ZrV2TaN4 (P2/m)

This crystal was built from ZrTi2TaN4 (P2/m) by replacing Ti by V.

Structure relaxed by r2SCAN in our DFT code. Also run on that structure: the hybrid HSE06 (our DFT code). Relaxed separately: PBEsol (our DFT code).

Computing times, on virtual CPUs of a shared AMD EPYC server
Method | k-points | One run
r2SCAN (our DFT code) | 7×11×7 | 75 s on 2 CPUs
r2SCAN (VASP) | 7×11×7 | not given
PBEsol (our DFT code) | 7×11×7 | 85 s on 1 CPU
r2SCAN+rVV10 (our DFT code) | 7×11×7 | 77 s on 1 CPU
HSE06 (our DFT code) | 6×9×6 | 94 s on 6 CPUs
PBEsol+DMFT (w2dynamics) | 12×8×8 | not given
One run is the wall time to compute the 8-atom cell from scratch, at fixed geometry with those k-points, plus any analysis of its bands, orbitals and charges, which differs between methods. DMFT's k-points and times are for primitive cells, which can have fewer atoms, and one run covers its bands and all the iterations of its loop.

A machine-learned potential finds that this structure, once disturbed, distorts and gains at least 13 meV per atom. r2SCAN tends to overstate a metal's moments. HSE06 tends to make a metal's bands too wide and its moments too large, so a GGA is often nearer to measurement. The density of states is a broadened average over interpolated bands, and can be 20% or more from the value at the Fermi level itself. Bulk ZrV2TaN4 was computed with parallel spins. At its relaxed geometry under PBEsol, the lower of two antiparallel starts ends within 15 meV per magnetic atom, so the true order is left open. That test may not hold for r2SCAN, which finds much larger moments. A review of the runs doubts the formation energy, density of states and spin moment per atom from PBEsol (our DFT code), as the run may have ended in a false, metastable or unconverged electronic or spin state.

The crystal is monoclinic (P2/m). Its primitive cell in POSCAR format:
ZrV2TaN4
1.0
5.196 0 -0.0698
0 3.1519 0
-1.8067 0 5.0929
N V Zr Ta
4 2 1 1
Direct
0.2539 0 0.7422
0.7461 0 0.2578
0.2582 0.5 0.2615
0.7418 0.5 0.7385
0.5 0.5 0
0.5 0 0.5
0 0 0
0 0.5 0.5

Formation energy (eV/atom): r2SCAN gives −1.341, PBEsol gives −1.290
Spin moment per atom (μB): r2SCAN gives 0.46, HSE06 gives 0.41, PBEsol gives 0.04
Volume per atom (Å³): r2SCAN gives 10.38, PBEsol gives 9.83
Bulk modulus (GPa): PBEsol gives 288
Density of states at E_F (states/eV per atom): r2SCAN gives 0.63, HSE06 gives 0.18, PBEsol gives 0.55
Shear modulus (GPa): PBEsol gives 156

It has no band gap in r2SCAN, and the states at the Fermi level are mainly V d. It has none in HSE06 either. The machine-learned potential SevenNet-0 disagrees on the shear modulus, giving 36 GPa. Dynamical mean-field theory (PBEsol+DMFT in w2dynamics; U = 5.8 eV and J = 0.64 eV on V d; a static U of 6 eV on N p) describes the paramagnet at 600 K. Such results depend on U and J, and some true Mott insulators stay metals. The paramagnet is a bad metal, in which d electrons of V scatter too strongly to form quasiparticles, so it has no mass enhancement. It has unscreened d moments of up to 1.7 μB.

At 0 K, PBEsol finds it unstable, with imaginary vibration at the zone centre (down to 139i cm⁻¹).